NaLiSeO4 (I-4)

The starting structure is a calculated one from the Alexandria database (agm005049528).

How was it computed?
We optimised the atoms and lattice with plane-wave HSE06 in VASP, keeping the symmetry. We then ran r2SCAN+D3(BJ) (GPAW) on the result. For comparison we relaxed it with r2SCAN (VASP) and the machine-learned potential SevenNet-0.

Computing times, on virtual CPUs of a shared AMD EPYC server
Method | k-points | One run
HSE06 (VASP) | 4×4×4 | not given
r2SCAN (VASP) | 6×6×6 | not given
r2SCAN+D3(BJ) (GPAW) | 6×6×6 | 4.3 min on 2 CPUs
MS-B86bl (VASP) | 6×6×6 | not given
DSH (VASP) | 4×4×4 | not given
HSE06+BSE (VASP) | 6×6×6 | not given
SevenNet-0 | n/a | under 1 s on 1 CPU
One run is the wall time to compute the 7-atom cell from scratch, at fixed geometry with those k-points, plus any analysis of its bands, orbitals and charges, which differs between methods. One run of DSH (VASP) leaves out the run for its permittivity. Semilocal runs correct the energies, forces and stresses of HSE06 (VASP) for a coarse k-mesh, and a single run's time leaves them out. The time of a method with +BSE in its name includes its semilocal bands and screening, but not the run whose gap it borrows.

Where are the atoms?
{"space_group": "I-4 (No. 82)", "abc_angstrom": [5.24, 5.24, 7.669], "angles": [90, 90, 90], "sites": [["Li", "2b", 0, 0, 0.5], ["O", "8g", 0.348, 0.2086, 0.1285], ["Na", "2a", 0, 0, 0], ["Se", "2d", 0.5, 0, 0.25]]}

Na has 4 O at 2.34 Å; Li has 4 O at 1.98 Å; Se has 4 O at 1.64 Å.

What does the calculation predict?
Property | Method and value
Band gap (eV) | HSE06 gives 6.18, r2SCAN gives 4.80, r2SCAN+D3(BJ) gives 4.94
Formation energy (eV/atom) | HSE06 gives −1.453, r2SCAN gives −1.531, SevenNet-0 gives −1.418
Volume per atom (Å³) | HSE06 gives 15.04, r2SCAN gives 14.69, SevenNet-0 gives 15.58
Bulk modulus (GPa) | SevenNet-0 gives 31
Harmonic-mean electron mass (m_e) | r2SCAN gives 0.663
Shear modulus (GPa) | SevenNet-0 gives 11
Debye temperature from elasticity (K) | SevenNet-0 gives 275
Highest TO phonon at Γ (cm⁻¹) | SevenNet-0 gives 812

In HSE06 the gap is indirect; the valence edge is mainly O p. The hybrid DSH in the program VASP disagrees on the band gap, giving 9.41 eV. Excitons were added by the Bethe-Salpeter equation (HSE06+BSE, in VASP), on PBEsol bands moved rigidly to the gap of HSE06. In tests, such excitons' binding energies lay up to 35% above those of published calculations. The ions are held still. In a polar crystal their screening weakens the real binding, at times severalfold if it is well under 1 eV. The equation's k-mesh and limited bands can put its refractive index 5% off, or 10% near the absorption edge. HSE06's gap is often 1 to 3 eV too narrow in a wide-gap crystal, and about 1 eV in a thin film, which puts the excitons too low by as much, and an index up to 15% too high. In HSE06+BSE, the lowest direct exciton's binding energy is 3.01 eV, the lowest bright exciton's energy is 4.86 eV and the mean refractive index at 589 nm is 1.62. The binding energy counts from the smallest direct gap, and that exciton is dark or weak.

What is known of its stability?
At 0 K, PBEsol in the program VASP finds no imaginary vibration at the zone centre.